Relaxed structures: GaBN2

In GaBN2, every Ga atom was replaced by Al or In. Each began in the structure of GaBN2, and the atoms and the lattice relaxed within its symmetry.

GaBN2 (P3m1), relaxed in MS2 (GPAW):
{"group": "P3m1", "cell": {"a": 2.898, "c": 4.841}, "sites": [["B", "1a", 0, 0, 0.0151], ["Ga", "1b", "1/3", "2/3", 0.5038], ["N", "1a", 0, 0, 0.3232], ["N", "1b", "1/3", "2/3", 0.9079]]}

GaBN2 (P3m1), relaxed in optB88-vdW (CP2K):
{"group": "P3m1", "cell": {"a": 2.912, "c": 4.833}, "sites": [["B", "1a", 0, 0, 0.0158], ["Ga", "1b", "1/3", "2/3", 0.5016], ["N", "1a", 0, 0, 0.3274], ["N", "1b", "1/3", "2/3", 0.9052]]}

InBN2 (P3m1), unstable to distortion according to a learned potential, relaxed in MS2 (GPAW):
{"group": "P3m1", "cell": {"a": 3.03, "c": 5.198}, "sites": [["B", "1a", 0, 0, 0.0209], ["In", "1b", "1/3", "2/3", 0.5105], ["N", "1a", 0, 0, 0.3003], ["N", "1b", "1/3", "2/3", 0.9183]]}

InBN2 (P3m1), unstable to distortion according to a learned potential, relaxed in optB88-vdW (CP2K):
{"group": "P3m1", "cell": {"a": 3.096, "c": 5.243}, "sites": [["B", "1a", 0, 0, 0.0229], ["In", "1b", "1/3", "2/3", 0.5089], ["N", "1a", 0, 0, 0.3002], ["N", "1b", "1/3", "2/3", 0.918]]}

InBN2 (P3m1), held on the lattice of GaBN2, relaxed in r2SCAN (VASP):
{"group": "P3m1", "cell": {"a": 2.887, "c": 4.786}, "sites": [["B", "1a", 0, 0, 0.0119], ["In", "1b", "1/3", "2/3", 0.514], ["N", "1a", 0, 0, 0.3012], ["N", "1b", "1/3", "2/3", 0.9229]]}

InBN2 (P3m1), held on the lattice of GaBN2, relaxed in LDA (GPAW):
{"group": "P3m1", "cell": {"a": 2.876, "c": 4.802}, "sites": [["B", "1a", 0, 0, 0.0114], ["In", "1b", "1/3", "2/3", 0.5147], ["N", "1a", 0, 0, 0.3015], ["N", "1b", "1/3", "2/3", 0.9223]]}
